Relaxed structures: MgZn4O5

The amount of Al in MgZn4O5 was varied, by putting it in place of one Zn atom (site 2 of 2) in cells of 20 and 10 atoms. In each cell the atoms and the lattice relaxed.

Al substituting for Zn (site 2 of 2) in MgZn4O5 (I-4m2), 12.5% Al, relaxed in PBEsol (VASP):
20
Lattice="-0.9063 4.4845 0.0044 0.0009 -0.0043 -4.5747 -10.6374 -4.4836 -0.0022" pbc="T T T"
O -9.65 -3.222 -3.532
O -8.138 -0.392 -3.518
O -5.366 -2.246 -3.422
O -3.543 0.446 -3.439
O -1.716 3.138 -3.414
Zn -8.864 -1.793 -2.287
Zn -4.422 -0.896 -2.287
Mg -11.538 0 -2.285
Zn -7.11 0.895 -2.285
Zn -2.677 1.791 -2.285
O -5.817 -0.019 -1.153
O -1.268 0.922 -1.156
O -7.65 -2.803 -1.057
O -3.997 2.693 -1.131
O -10.143 -0.782 -1.043
Mg -11.086 -2.24 0
Zn -6.655 -1.345 0
Zn -2.2 -0.445 0
Al -9.33 0.448 0.002
Zn -4.897 1.344 0.002

Al substituting for Zn (site 2 of 2) in MgZn4O5 (I-4m2), 25% Al, relaxed in PBEsol (VASP):
10
Lattice="0.4531 -2.2419 -2.2872 0.4522 -2.2374 2.2826 -11.1849 -2.2628 -2.2849" pbc="T T T"
Zn -6.239 -3.594 -2.287
Zn -1.773 -2.692 -2.287
O -9.214 -5.36 -1.146
O -4.954 -4.499 -1.146
O -0.334 -3.565 -1.146
O -7.913 -2.766 -1.144
O -3.098 -1.793 -1.144
Al -8.501 -4.049 -0.002
Zn -4.001 -3.14 -0.002
Mg 0.448 -2.241 -0.002
